Computed properties of Ti2TaSiGe5 (C2)

This crystal was built from Ti2TaGe6 (C222) by replacing 16.7% of the Ge by Si in an ordered pattern.

How was it computed?
r2SCAN: meta-GGA DFT (our DFT code), gave the structure
HSE06: hybrid DFT (our DFT code), relaxed for itself
PBEsol: plane-wave DFT (our DFT code), relaxed for itself

Computing times, on virtual CPUs of a shared AMD EPYC server
Method | k-points | One run
r2SCAN (our DFT code) | 8×8×5 | 2.6 min on 1 CPU
PBEsol (our DFT code) | 8×8×5 | 1.9 min on 1 CPU
OFR2 (VASP) | 8×8×5 | not given
r2SCAN+D3(BJ) (our DFT code) | 8×8×5 | 77 s on 1 CPU
HSE06 (our DFT code) | 8×8×5 | 90 s on 8 CPUs
HSE03 (our DFT code) | 8×8×5 | 1.7 min on 8 CPUs
PBEsol+DMFT (w2dynamics) | 8×8×6 | not given
One run is the wall time to compute the 9-atom cell from scratch, at fixed geometry with those k-points, plus any analysis of its bands, orbitals and charges, which differs between methods. DMFT's k-points and times are for primitive cells, which can have fewer atoms, and one run covers its bands and all the iterations of its loop.

HSE06 tends to make a metal's bands too wide and its moments too large, so a GGA is often nearer to measurement. The density of states is a broadened average over interpolated bands, and can be 20% or more from the value at the Fermi level itself.

Where are the atoms?
The crystal is monoclinic (C2). Its primitive cell in extended XYZ format, in Å:
9
Lattice="2.4485 -4.2298 -0.0009 2.4485 4.2298 -0.0009 -0.0024 0 6.7487" pbc="T T T"
Ti 3.66 -2.112 4.523
Ti 1.235 -2.112 2.224
Si 2.448 -1.393 -0.001
Ge 2.448 1.412 -0.001
Ge 3.622 -0.72 2.236
Ge 1.252 0.703 2.273
Ge 3.643 0.703 4.474
Ge 1.272 -0.72 4.511
Ta 2.448 -4.22 -0.001

What does the calculation predict?
Property | r2SCAN | HSE06 | PBEsol
Formation energy (eV/atom) | −0.361 | −0.417 | −0.492
Volume per atom (Å³) | 15.53 | 15.40 | 15.28
Bulk modulus (GPa) | 143 | n/a | 146
Density of states within 0.4 eV of E_F (states/eV per atom) | 0.32 | 0.26 | 0.34
Shear modulus (GPa) | 116 | n/a | 116
Debye temperature from elasticity (K) | 503 | n/a | 501

It has no band gap in r2SCAN, and the states at the Fermi level are mainly Ti d and Ge p. It has none in HSE06 or HSE03 either. Dynamical mean-field theory (PBEsol+DMFT in w2dynamics; U = 3.7 eV and J = 0.57 eV on Ti d) describes the paramagnet at 600 K. Such results depend on U and J. The paramagnet is a Fermi liquid. It has a mass enhancement of 1.1 and no large unscreened d moment.

What is known of its stability?
At 0 K, PBEsol finds no imaginary vibration at the zone centre. Its r2SCAN energy of mixing from Ti2TaGe6 and Ti2TaSi6 in the C222 structure is +8 meV/atom.